Cu2CdSnSTe3 (Cm)

The starting structure is a calculated one from the Open Quantum Materials Database.

VASP relaxed the cell in r2SCAN, with PBE PAW potentials (S, Cu, Cd, Sn_d, Te), a 500 eV cutoff, Gaussian smearing of 0.1 eV. That geometry also served for the hybrid HSE06 (VASP). A copy was also relaxed with PBEsol (VASP) and the machine-learned potential MACE-MPA-0.

Computing times, on virtual CPUs of a shared AMD EPYC server
Method | k-points | One run
r2SCAN (VASP) | 7×7×7 | not given
r2SCAN (GPAW) | 7×7×7 | 9.4 min on 8 CPUs
PBEsol (VASP) | 7×7×7 | not given
MS0 (VASP) | 7×7×7 | not given
HSE06 (VASP) | 6×6×6 | not given
MACE-MPA-0 | n/a | under 1 s on 1 CPU
One run is the wall time to compute the 8-atom cell from scratch, at fixed geometry with those k-points, plus any analysis of its bands, orbitals and charges, which differs between methods. HSE06 (VASP) takes its exact exchange from every second k-point along each axis.

Spin-orbit coupling is left out of the properties listed below, though the crystal holds Te. The formation energy's elemental references include the S8 molecule. The density of states is a broadened average over interpolated bands, and can be 20% or more from the value at the Fermi level itself.

The crystal is monoclinic (Cm). Its primitive cell in fractional coordinates:
a, b, c = 6.085, 6.085, 7.34 Å; α, β, γ = 114.01°, 114.01°, 90.16°
S 0.1 0.1 0.2059
Cu 0.7756 0.2236 0.0003
Cu 0.2236 0.7756 0.0003
Cd 0.4688 0.4688 0.4609
Sn 0.0042 0.0042 0.4695
Te 0.6059 0.6059 0.1886
Te 0.884 0.3826 0.7636
Te 0.3826 0.884 0.7636

At 0 K, MACE-MPA-0 finds no imaginary vibration in a supercell of 64 atoms.

Property | Method and value
Band gap (eV) | r2SCAN gives 0.17, HSE06 gives 0.70, PBEsol gives 0.00
Formation energy (eV/atom) | r2SCAN gives −0.321, PBEsol gives −0.219, MACE-MPA-0 gives −0.278
Volume per atom (Å³) | r2SCAN gives 27.77, PBEsol gives 27.07, MACE-MPA-0 gives 28.63
Bulk modulus (GPa) | MACE-MPA-0 gives 44
Density of states at E_F (states/eV per atom) | PBEsol gives 0.06

The r2SCAN gap is so narrow that the bands may be crossed or inverted.